Relaxed structures: La2Ni2AsP

Films of La2Ni2AsP with (11-20) faces were cut to different thicknesses. Each has the bulk's composition, and bare surfaces. The in-plane lattice was held at the bulk's, and all atoms relaxed.

The (11-20) surface of La2Ni2AsP (P-6m2), 4.1 Å film, relaxed in r2SCAN (VASP):
12
Lattice="8.2274 0 0 0 7.0739 0 0 0 15.026" pbc="T T F"
As 4.114 1.163 6.258
P 0 5.865 6.556
Ni 0 0.977 6.735
La 2.056 3.604 6.65
La 6.172 3.604 6.65
Ni 4.114 6.007 6.831
Ni 4.114 2.47 8.195
Ni 0 4.514 8.291
La 2.056 0.068 8.376
La 6.172 0.068 8.376
P 0 2.328 8.47
As 4.114 4.7 8.768

The (11-20) surface of La2Ni2AsP (P-6m2), 4.1 Å film, relaxed in PBEsol (VASP):
12
Lattice="8.1071 0 0 0 7.0183 0 0 0 15.026" pbc="T T F"
As 4.054 1.133 6.245
P 0 5.84 6.538
Ni 0 1.008 6.73
La 2.026 3.575 6.662
La 6.081 3.575 6.662
Ni 4.054 5.923 6.829
Ni 4.054 2.414 8.197
Ni 0 4.517 8.296
La 2.026 0.066 8.364
La 6.081 0.066 8.364
P 0 2.331 8.488
As 4.054 4.642 8.781

The (11-20) surface of La2Ni2AsP (P-6m2), 6.1 Å film, relaxed in r2SCAN (VASP):
18
Lattice="8.2274 0 0 0 7.0739 0 0 0 17.0519" pbc="T T F"
As 4.114 1.298 6.343
La 2.017 3.567 6.499
La 6.211 3.567 6.499
P 0 5.794 6.534
Ni 4.114 6.07 6.792
Ni 0 0.985 6.906
La 2.064 0.004 8.526
La 6.163 0.004 8.526
Ni 4.114 2.268 8.526
P 0 2.504 8.526
As 4.114 4.55 8.526
Ni 0 4.703 8.526
Ni 0 0.985 10.146
Ni 4.114 6.07 10.26
P 0 5.794 10.518
La 2.017 3.567 10.553
La 6.211 3.567 10.553
As 4.114 1.298 10.709

The (11-20) surface of La2Ni2AsP (P-6m2), 6.1 Å film, relaxed in PBEsol (VASP):
18
Lattice="8.1071 0 0 0 7.0183 0 0 0 17.0519" pbc="T T F"
As 4.054 1.28 6.347
La 1.987 3.538 6.519
La 6.12 3.538 6.519
P 0 5.758 6.536
Ni 4.054 6.003 6.789
Ni 0 0.993 6.902
La 2.034 0.003 8.526
La 6.073 0.003 8.526
Ni 4.054 2.228 8.526
P 0 2.495 8.526
As 4.054 4.505 8.526
Ni 0 4.692 8.526
Ni 0 0.993 10.15
Ni 4.054 6.003 10.263
La 1.987 3.538 10.533
La 6.12 3.538 10.533
P 0 5.758 10.516
As 4.054 1.28 10.705

The (11-20) surface of La2Ni2AsP (P-6m2), 8.1 Å film, relaxed in r2SCAN (VASP):
24
Lattice="8.2274 0 0 0 7.0739 0 0 0 19.0779" pbc="T T F"
As 4.114 1.294 6.309
La 2.022 3.567 6.541
La 6.206 3.567 6.541
P 0 5.789 6.577
Ni 4.114 6.072 6.717
Ni 0 0.998 6.821
La 2.049 0.007 8.437
La 6.179 0.007 8.437
Ni 4.114 2.302 8.494
P 0 2.43 8.536
As 4.114 4.639 8.528
Ni 0 4.699 8.611
As 4.114 1.102 10.55
Ni 0 1.162 10.467
P 0 5.967 10.542
La 2.049 3.544 10.641
La 6.179 3.544 10.641
Ni 4.114 5.839 10.584
Ni 0 4.535 12.257
Ni 4.114 2.535 12.361
La 2.022 0.03 12.537
La 6.206 0.03 12.537
P 0 2.252 12.5
As 4.114 4.831 12.769

The (11-20) surface of La2Ni2AsP (P-6m2), 8.1 Å film, relaxed in PBEsol (VASP):
24
Lattice="8.1071 0 0 0 7.0183 0 0 0 19.0779" pbc="T T F"
As 4.054 1.275 6.31
La 1.99 3.538 6.574
La 6.117 3.538 6.574
P 0 5.751 6.582
Ni 4.054 6.012 6.727
Ni 0 0.998 6.828
La 2.019 0.006 8.445
La 6.088 0.006 8.445
Ni 4.054 2.274 8.487
P 0 2.415 8.549
As 4.054 4.601 8.543
Ni 0 4.676 8.609
As 4.054 1.092 10.535
Ni 0 1.167 10.469
P 0 5.924 10.529
La 2.019 3.515 10.633
La 6.088 3.515 10.633
Ni 4.054 5.783 10.591
Ni 0 4.507 12.25
Ni 4.054 2.503 12.351
La 1.99 0.029 12.504
La 6.117 0.029 12.504
P 0 2.242 12.496
As 4.054 4.785 12.768
